Relaxed structures: MgCu5

In MgCu5, one Mg atom in 6 was replaced by Mn or Zn. All runs used one cell of 36 atoms, in which the atoms and the lattice relaxed.

MgCu5 (P6/mmm), relaxed in PBEsol:
{"group": "P6/mmm", "cell": {"a": 4.796, "c": 4.047}, "sites": [["Cu", "2c", "1/3", "2/3", 0], ["Cu", "3g", 0, 0.5, 0.5], ["Mg", "1a", 0, 0, 0]]}

MgCu5 (P6/mmm), relaxed in HSE06:
{"group": "P6/mmm", "cell": {"a": 4.875, "c": 4.137}, "sites": [["Cu", "2c", "1/3", "2/3", 0], ["Cu", "3g", 0, 0.5, 0.5], ["Mg", "1a", 0, 0, 0]]}

MgCu5 (P6/mmm), relaxed in HSE03:
{"group": "P6/mmm", "cell": {"a": 4.878, "c": 4.138}, "sites": [["Cu", "2c", "1/3", "2/3", 0], ["Cu", "3g", 0, 0.5, 0.5], ["Mg", "1a", 0, 0, 0]]}

Mn substituting for Mg in MgCu5 (P6/mmm), 1 in 6, spin-polarized, relaxed in r2SCAN:
{"group": "P6/mmm", "cell": {"a": 8.31, "c": 8.137}, "sites": [["Cu", "6i", 0, 0.5, 0.2479], ["Cu", "6j", 0, 0.3288, 0], ["Cu", "6k", 0, 0.3349, 0.5], ["Cu", "12o", 0.1663, 0.3326, 0.2508], ["Mg", "1b", 0, 0, 0.5], ["Mg", "2c", "1/3", "2/3", 0], ["Mg", "2d", "1/3", "2/3", 0.5], ["Mn", "1a", 0, 0, 0]]}

Mn substituting for Mg in MgCu5 (P6/mmm), 1 in 6, spin-polarized, relaxed in PBEsol:
{"group": "P6/mmm", "cell": {"a": 8.283, "c": 8.095}, "sites": [["Cu", "6i", 0, 0.5, 0.2467], ["Cu", "6j", 0, 0.3264, 0], ["Cu", "6k", 0, 0.3358, 0.5], ["Cu", "12o", 0.1661, 0.3322, 0.2512], ["Mg", "1b", 0, 0, 0.5], ["Mg", "2c", "1/3", "2/3", 0], ["Mg", "2d", "1/3", "2/3", 0.5], ["Mn", "1a", 0, 0, 0]]}

Mn substituting for Mg in MgCu5 (P6/mmm), 1 in 6, spin-polarized, relaxed in HSE06:
{"group": "P6/mmm", "cell": {"a": 8.431, "c": 8.278}, "sites": [["Cu", "6i", 0, 0.5, 0.2488], ["Cu", "6j", 0, 0.3308, 0], ["Cu", "6k", 0, 0.3343, 0.5], ["Cu", "12o", 0.1663, 0.3326, 0.2504], ["Mg", "1b", 0, 0, 0.5], ["Mg", "2c", "1/3", "2/3", 0], ["Mg", "2d", "1/3", "2/3", 0.5], ["Mn", "1a", 0, 0, 0]]}

Mn substituting for Mg in MgCu5 (P6/mmm), 1 in 6, spin-polarized, relaxed in HSE03:
{"group": "P6/mmm", "cell": {"a": 8.435, "c": 8.28}, "sites": [["Cu", "6i", 0, 0.5, 0.2488], ["Cu", "6j", 0, 0.3307, 0], ["Cu", "6k", 0, 0.3343, 0.5], ["Cu", "12o", 0.1663, 0.3327, 0.2504], ["Mg", "1b", 0, 0, 0.5], ["Mg", "2c", "1/3", "2/3", 0], ["Mg", "2d", "1/3", "2/3", 0.5], ["Mn", "1a", 0, 0, 0]]}

Zn substituting for Mg in MgCu5 (P6/mmm), 1 in 6, relaxed in r2SCAN:
{"group": "P6/mmm", "cell": {"a": 8.3, "c": 8.145}, "sites": [["Cu", "6i", 0, 0.5, 0.2435], ["Cu", "6j", 0, 0.3198, 0], ["Cu", "6k", 0, 0.3375, 0.5], ["Cu", "12o", 0.1674, 0.3347, 0.2534], ["Mg", "1b", 0, 0, 0.5], ["Mg", "2c", "1/3", "2/3", 0], ["Mg", "2d", "1/3", "2/3", 0.5], ["Zn", "1a", 0, 0, 0]]}

Zn substituting for Mg in MgCu5 (P6/mmm), 1 in 6, relaxed in PBEsol:
{"group": "P6/mmm", "cell": {"a": 8.28, "c": 8.104}, "sites": [["Cu", "6i", 0, 0.5, 0.2433], ["Cu", "6j", 0, 0.3197, 0], ["Cu", "6k", 0, 0.3378, 0.5], ["Cu", "12o", 0.1672, 0.3344, 0.2534], ["Mg", "1b", 0, 0, 0.5], ["Mg", "2c", "1/3", "2/3", 0], ["Mg", "2d", "1/3", "2/3", 0.5], ["Zn", "1a", 0, 0, 0]]}

Zn substituting for Mg in MgCu5 (P6/mmm), 1 in 6, relaxed in HSE06:
{"group": "P6/mmm", "cell": {"a": 8.419, "c": 8.287}, "sites": [["Cu", "6i", 0, 0.5, 0.2443], ["Cu", "6j", 0, 0.3217, 0], ["Cu", "6k", 0, 0.3371, 0.5], ["Cu", "12o", 0.1673, 0.3345, 0.2531], ["Mg", "1b", 0, 0, 0.5], ["Mg", "2c", "1/3", "2/3", 0], ["Mg", "2d", "1/3", "2/3", 0.5], ["Zn", "1a", 0, 0, 0]]}

Zn substituting for Mg in MgCu5 (P6/mmm), 1 in 6, relaxed in HSE03:
{"group": "P6/mmm", "cell": {"a": 8.424, "c": 8.289}, "sites": [["Cu", "6i", 0, 0.5, 0.2441], ["Cu", "6j", 0, 0.3215, 0], ["Cu", "6k", 0, 0.3372, 0.5], ["Cu", "12o", 0.1673, 0.3346, 0.2531], ["Mg", "1b", 0, 0, 0.5], ["Mg", "2c", "1/3", "2/3", 0], ["Mg", "2d", "1/3", "2/3", 0.5], ["Zn", "1a", 0, 0, 0]]}
